Relaxed structures: Sn3Ge4Si3

In Sn3Ge4Si3, a fraction x of the Si atoms was replaced by C. Every composition used one cell of 20 atoms with 6 of these sites, and the atoms and the lattice relaxed.

Sn3Ge4Si3 (Cm), relaxed in PBEsol (GPAW):
{"group": "Cm", "cell": {"a": 7.19, "b": 4.154, "c": 17.14, "beta": 98.01}, "sites": [["Ge", "2a", 0.051, 0.5, 0.6529], ["Ge", "2a", 0.2516, 0.5, 0.2546], ["Ge", "2a", 0.3001, 0.5, 0.4003], ["Ge", "2a", 0.4031, 0, 0.2094], ["Si", "2a", 0.0979, 0.5, 0.7938], ["Si", "2a", 0.1476, 0, 0.4426], ["Si", "2a", 0.4999, 0.5, 0], ["Sn", "2a", 0.1985, 0, 0.5954], ["Sn", "2a", 0.3512, 0, 0.0535], ["Sn", "2a", 0.4491, 0.5, 0.8474]]}

Sn3Ge4Si3 (Cm), relaxed in LDA (CP2K):
{"group": "Cm", "cell": {"a": 7.093, "b": 4.097, "c": 16.888, "beta": 98.03}, "sites": [["Ge", "2a", 0.0969, 0.5, 0.7905], ["Ge", "2a", 0.2, 0, 0.6], ["Ge", "2a", 0.2485, 0, 0.7454], ["Ge", "2a", 0.4492, 0, 0.3475], ["Si", "2a", 0.3523, 0.5, 0.5572], ["Si", "2a", 0.4021, 0, 0.2062], ["Si", "2a", 0.5, 0.5, 0.9998], ["Sn", "2a", 0.051, 0, 0.1528], ["Sn", "2a", 0.1488, 0.5, 0.9464], ["Sn", "2a", 0.3014, 0.5, 0.4041]]}

Sn6Ge8Si5C (Pm), relaxed in LDA (CP2K):
{"group": "Pm", "cell": {"a": 6.971, "b": 4.024, "c": 16.623, "beta": 98.01}, "sites": [["C", "1a", 0.0014, 0, 0.0004], ["Ge", "1a", 0.3945, 0, 0.2041], ["Ge", "1a", 0.557, 0, 0.6551], ["Ge", "1a", 0.7492, 0, 0.2448], ["Ge", "1a", 0.7996, 0, 0.3938], ["Ge", "1b", 0.0468, 0.5, 0.6607], ["Ge", "1b", 0.2509, 0.5, 0.2546], ["Ge", "1b", 0.2992, 0.5, 0.4011], ["Ge", "1b", 0.9076, 0.5, 0.2003], ["Si", "1a", 0.1464, 0, 0.4454], ["Si", "1a", 0.6086, 0, 0.7981], ["Si", "1b", 0.0931, 0.5, 0.8038], ["Si", "1b", 0.5002, 0.5, 0.0007], ["Si", "1b", 0.6487, 0.5, 0.4393], ["Sn", "1a", 0.1983, 0, 0.6017], ["Sn", "1a", 0.3169, 0, 0.0459], ["Sn", "1a", 0.9566, 0, 0.8671], ["Sn", "1b", 0.4485, 0.5, 0.8477], ["Sn", "1b", 0.6997, 0.5, 0.5937], ["Sn", "1b", 0.8769, 0.5, 0.0419]]}

Sn6Ge8Si3C3 (Pm), relaxed in LDA (CP2K):
{"group": "Pm", "cell": {"a": 6.738, "b": 3.885, "c": 16.127, "beta": 98.01}, "sites": [["C", "1a", 0.1499, 0, 0.4478], ["C", "1a", 0.6042, 0, 0.7984], ["C", "1a", 0.9854, 0, 0.9919], ["Ge", "1a", 0.3972, 0, 0.209], ["Ge", "1a", 0.5614, 0, 0.6749], ["Ge", "1a", 0.7576, 0, 0.2529], ["Ge", "1a", 0.8404, 0, 0.4074], ["Ge", "1b", 0.0546, 0.5, 0.6503], ["Ge", "1b", 0.247, 0.5, 0.2608], ["Ge", "1b", 0.2729, 0.5, 0.4104], ["Ge", "1b", 0.9064, 0.5, 0.2002], ["Si", "1b", 0.1006, 0.5, 0.795], ["Si", "1b", 0.4953, 0.5, 0.9949], ["Si", "1b", 0.6491, 0.5, 0.4447], ["Sn", "1a", 0.2075, 0, 0.5852], ["Sn", "1a", 0.3074, 0, 0.0425], ["Sn", "1a", 0.9274, 0, 0.8536], ["Sn", "1b", 0.4739, 0.5, 0.839], ["Sn", "1b", 0.6929, 0.5, 0.6016], ["Sn", "1b", 0.8689, 0.5, 0.0395]]}

Sn6Ge8SiC5 (Pm), relaxed in LDA (CP2K):
{"group": "Pm", "cell": {"a": 6.614, "b": 3.706, "c": 15.694, "beta": 98.11}, "sites": [["C", "1a", 0.0028, 0, 0.9897], ["C", "1a", 0.1276, 0, 0.4512], ["C", "1b", 0.1054, 0.5, 0.805], ["C", "1b", 0.4918, 0.5, 0.9938], ["C", "1b", 0.7076, 0.5, 0.4466], ["Ge", "1a", 0.3987, 0, 0.207], ["Ge", "1a", 0.5393, 0, 0.645], ["Ge", "1a", 0.752, 0, 0.2554], ["Ge", "1a", 0.8228, 0, 0.4098], ["Ge", "1b", 0.0516, 0.5, 0.6786], ["Ge", "1b", 0.2438, 0.5, 0.262], ["Ge", "1b", 0.2779, 0.5, 0.4188], ["Ge", "1b", 0.8991, 0.5, 0.1974], ["Si", "1a", 0.6031, 0, 0.7921], ["Sn", "1a", 0.1744, 0, 0.5901], ["Sn", "1a", 0.3445, 0, 0.0396], ["Sn", "1a", 0.9744, 0, 0.8512], ["Sn", "1b", 0.4278, 0.5, 0.8549], ["Sn", "1b", 0.7115, 0.5, 0.581], ["Sn", "1b", 0.844, 0.5, 0.0308]]}

Sn3Ge4C3 (Cm), relaxed in PBEsol (GPAW):
{"group": "Cm", "cell": {"a": 6.413, "b": 3.707, "c": 15.859, "beta": 97.94}, "sites": [["C", "2a", 0.1012, 0.5, 0.8016], ["C", "2a", 0.1551, 0, 0.4511], ["C", "2a", 0.496, 0.5, 0.9842], ["Ge", "2a", 0.0502, 0.5, 0.6758], ["Ge", "2a", 0.2559, 0.5, 0.2599], ["Ge", "2a", 0.309, 0.5, 0.4164], ["Ge", "2a", 0.4009, 0, 0.1972], ["Sn", "2a", 0.1876, 0, 0.5896], ["Sn", "2a", 0.3447, 0, 0.0289], ["Sn", "2a", 0.4493, 0.5, 0.8454]]}
